Relaxed structures: Au2AgZn

In Au2AgZn, every Au atom was replaced by Cu, Cd or In. Each began in the structure of Au2AgZn, and the atoms and the lattice relaxed within its symmetry.

Au2AgZn (P4mm), relaxed in PBEsol (our DFT code):
{"group": "P4mm", "cell": {"a": 3.008, "c": 7.104}, "sites": [["Ag", "1a", 0, 0, 0.0014], ["Au", "1a", 0, 0, 0.4591], ["Au", "1b", 0.5, 0.5, 0.7342], ["Zn", "1b", 0.5, 0.5, 0.2343]]}

Au2AgZn (P4mm), relaxed in AM05 (VASP):
{"group": "P4mm", "cell": {"a": 3.003, "c": 7.108}, "sites": [["Ag", "1a", 0, 0, 0.0007], ["Au", "1a", 0, 0, 0.4599], ["Au", "1b", 0.5, 0.5, 0.734], ["Zn", "1b", 0.5, 0.5, 0.2344]]}

Au2AgZn (P4mm), relaxed in vdW-DF2 (VASP):
{"group": "P4mm", "cell": {"a": 3.203, "c": 7.551}, "sites": [["Ag", "1a", 0, 0, 0.9999], ["Au", "1a", 0, 0, 0.4568], ["Au", "1b", 0.5, 0.5, 0.7357], ["Zn", "1b", 0.5, 0.5, 0.2366]]}

Au2AgZn (P4mm), relaxed in r2SCAN+SOC (our DFT code):
{"group": "P4mm", "cell": {"a": 3.025, "c": 7.175}, "sites": [["Ag", "1a", 0, 0, 0.0011], ["Au", "1a", 0, 0, 0.4583], ["Au", "1b", 0.5, 0.5, 0.7335], ["Zn", "1b", 0.5, 0.5, 0.2361]]}

Au2AgZn (P4mm), relaxed in LDA (SIESTA):
{"group": "P4mm", "cell": {"a": 2.974, "c": 6.983}, "sites": [["Ag", "1a", 0, 0, 0.0029], ["Au", "1a", 0, 0, 0.458], ["Au", "1b", 0.5, 0.5, 0.7351], ["Zn", "1b", 0.5, 0.5, 0.233]]}

Cu2AgZn (P4mm), relaxed in PBEsol (our DFT code):
{"group": "P4mm", "cell": {"a": 2.843, "c": 6.539}, "sites": [["Ag", "1a", 0, 0, 0.9762], ["Cu", "1a", 0, 0, 0.4882], ["Cu", "1b", 0.5, 0.5, 0.7053], ["Zn", "1b", 0.5, 0.5, 0.2593]]}

Cu2AgZn (P4mm), relaxed in AM05 (VASP):
{"group": "P4mm", "cell": {"a": 2.851, "c": 6.514}, "sites": [["Ag", "1a", 0, 0, 0.976], ["Cu", "1a", 0, 0, 0.4884], ["Cu", "1b", 0.5, 0.5, 0.7057], ["Zn", "1b", 0.5, 0.5, 0.2589]]}

Cu2AgZn (P4mm), relaxed in vdW-DF2 (VASP):
{"group": "P4mm", "cell": {"a": 2.972, "c": 7.108}, "sites": [["Ag", "1a", 0, 0, 0.9725], ["Cu", "1a", 0, 0, 0.4907], ["Cu", "1b", 0.5, 0.5, 0.7035], ["Zn", "1b", 0.5, 0.5, 0.2624]]}

Cu2AgZn (P4mm), relaxed in r2SCAN+SOC (our DFT code):
{"group": "P4mm", "cell": {"a": 2.868, "c": 6.543}, "sites": [["Ag", "1a", 0, 0, 0.9759], ["Cu", "1a", 0, 0, 0.4883], ["Cu", "1b", 0.5, 0.5, 0.7035], ["Zn", "1b", 0.5, 0.5, 0.2613]]}

Cu2AgZn (P4mm), relaxed in LDA (SIESTA) (doubtful: it relaxed to a cell whose proportions differ from the given one's by over 8%):
{"group": "P4mm", "cell": {"a": 2.883, "c": 6.057}, "sites": [["Ag", "1a", 0, 0, 0.9771], ["Cu", "1a", 0, 0, 0.4877], ["Cu", "1b", 0.5, 0.5, 0.7039], ["Zn", "1b", 0.5, 0.5, 0.2603]]}

Cd2AgZn (P4mm), relaxed in PBEsol (our DFT code):
{"group": "P4mm", "cell": {"a": 3.107, "c": 7.361}, "sites": [["Ag", "1a", 0, 0, 0.0055], ["Cd", "1a", 0, 0, 0.4604], ["Cd", "1b", 0.5, 0.5, 0.7468], ["Zn", "1b", 0.5, 0.5, 0.2163]]}

Cd2AgZn (P4mm), relaxed in AM05 (VASP):
{"group": "P4mm", "cell": {"a": 3.112, "c": 7.376}, "sites": [["Ag", "1a", 0, 0, 0.0058], ["Cd", "1a", 0, 0, 0.4602], ["Cd", "1b", 0.5, 0.5, 0.7472], ["Zn", "1b", 0.5, 0.5, 0.2158]]}

Cd2AgZn (P4mm), relaxed in r2SCAN+SOC (our DFT code):
{"group": "P4mm", "cell": {"a": 3.134, "c": 7.436}, "sites": [["Ag", "1a", 0, 0, 0.0061], ["Cd", "1a", 0, 0, 0.4595], ["Cd", "1b", 0.5, 0.5, 0.7472], ["Zn", "1b", 0.5, 0.5, 0.2162]]}

Cd2AgZn (P4mm), relaxed in LDA (SIESTA):
{"group": "P4mm", "cell": {"a": 3.05, "c": 7.159}, "sites": [["Ag", "1a", 0, 0, 0.0048], ["Cd", "1a", 0, 0, 0.4606], ["Cd", "1b", 0.5, 0.5, 0.746], ["Zn", "1b", 0.5, 0.5, 0.2177]]}

In2AgZn (P4mm), unstable to distortion according to a learned potential, relaxed in PBEsol (our DFT code):
{"group": "P4mm", "cell": {"a": 3.079, "c": 8.502}, "sites": [["Ag", "1a", 0, 0, 0.0127], ["In", "1a", 0, 0, 0.4505], ["In", "1b", 0.5, 0.5, 0.7642], ["Zn", "1b", 0.5, 0.5, 0.2015]]}

In2AgZn (P4mm), unstable to distortion according to a learned potential, relaxed in AM05 (VASP):
{"group": "P4mm", "cell": {"a": 3.083, "c": 8.488}, "sites": [["Ag", "1a", 0, 0, 0.0122], ["In", "1a", 0, 0, 0.4509], ["In", "1b", 0.5, 0.5, 0.7641], ["Zn", "1b", 0.5, 0.5, 0.2018]]}

In2AgZn (P4mm), unstable to distortion according to a learned potential, relaxed in vdW-DF2 (VASP):
{"group": "P4mm", "cell": {"a": 3.422, "c": 9.057}, "sites": [["Ag", "1a", 0, 0, 0.0201], ["In", "1a", 0, 0, 0.4439], ["In", "1b", 0.5, 0.5, 0.7756], ["Zn", "1b", 0.5, 0.5, 0.1894]]}

In2AgZn (P4mm), unstable to distortion according to a learned potential, relaxed in r2SCAN+SOC (our DFT code):
{"group": "P4mm", "cell": {"a": 3.095, "c": 8.617}, "sites": [["Ag", "1a", 0, 0, 0.0139], ["In", "1a", 0, 0, 0.4492], ["In", "1b", 0.5, 0.5, 0.7632], ["Zn", "1b", 0.5, 0.5, 0.2028]]}

In2AgZn (P4mm), unstable to distortion according to a learned potential, relaxed in LDA (SIESTA):
{"group": "P4mm", "cell": {"a": 3.033, "c": 8.374}, "sites": [["Ag", "1a", 0, 0, 0.0143], ["In", "1a", 0, 0, 0.4479], ["In", "1b", 0.5, 0.5, 0.7647], ["Zn", "1b", 0.5, 0.5, 0.2022]]}

Cd2AgZn (P4mm), held on the lattice of Au2AgZn, relaxed in r2SCAN (our DFT code):
{"group": "P4mm", "cell": {"a": 3.038, "c": 7.165}, "sites": [["Ag", "1a", 0, 0, 0.0047], ["Cd", "1a", 0, 0, 0.461], ["Cd", "1b", 0.5, 0.5, 0.7438], ["Zn", "1b", 0.5, 0.5, 0.2194]]}

Cd2AgZn (P4mm), held on the lattice of Au2AgZn, relaxed in PBEsol (our DFT code):
{"group": "P4mm", "cell": {"a": 3.008, "c": 7.104}, "sites": [["Ag", "1a", 0, 0, 0.0041], ["Cd", "1a", 0, 0, 0.4617], ["Cd", "1b", 0.5, 0.5, 0.7433], ["Zn", "1b", 0.5, 0.5, 0.2199]]}

Cd2AgZn (P4mm), held on the lattice of Au2AgZn, relaxed in AM05 (VASP):
{"group": "P4mm", "cell": {"a": 3.003, "c": 7.108}, "sites": [["Ag", "1a", 0, 0, 0.0044], ["Cd", "1a", 0, 0, 0.4616], ["Cd", "1b", 0.5, 0.5, 0.7435], ["Zn", "1b", 0.5, 0.5, 0.2196]]}

Cd2AgZn (P4mm), held on the lattice of Au2AgZn, relaxed in vdW-DF2 (VASP):
{"group": "P4mm", "cell": {"a": 3.204, "c": 7.548}, "sites": [["Ag", "1a", 0, 0, 0.0047], ["Cd", "1a", 0, 0, 0.4614], ["Cd", "1b", 0.5, 0.5, 0.7458], ["Zn", "1b", 0.5, 0.5, 0.2171]]}

Cd2AgZn (P4mm), held on the lattice of Au2AgZn, relaxed in r2SCAN+SOC (our DFT code):
{"group": "P4mm", "cell": {"a": 3.025, "c": 7.176}, "sites": [["Ag", "1a", 0, 0, 0.0045], ["Cd", "1a", 0, 0, 0.4612], ["Cd", "1b", 0.5, 0.5, 0.7436], ["Zn", "1b", 0.5, 0.5, 0.2197]]}

Cd2AgZn (P4mm), held on the lattice of Au2AgZn, relaxed in LDA (SIESTA):
{"group": "P4mm", "cell": {"a": 2.974, "c": 6.984}, "sites": [["Ag", "1a", 0, 0, 0.0038], ["Cd", "1a", 0, 0, 0.4621], ["Cd", "1b", 0.5, 0.5, 0.7427], ["Zn", "1b", 0.5, 0.5, 0.2204]]}
